Relaxed structures: CoNi2Cu

In CoNi2Cu, every Co atom was replaced by Fe or Ru. Each began in the structure of CoNi2Cu, and the atoms and the lattice relaxed within its symmetry.

RuNi2Cu (R3m), held on the lattice of CoNi2Cu, spin-polarized, relaxed in PBEsol (VASP):
{"group": "R3m", "cell": {"a": 2.457, "c": 24.318}, "sites": [["Cu", "3a", 0, 0, 0.9964], ["Ni", "3a", 0, 0, 0.2489], ["Ni", "3a", 0, 0, 0.5025], ["Ru", "3a", 0, 0, 0.7522]]}
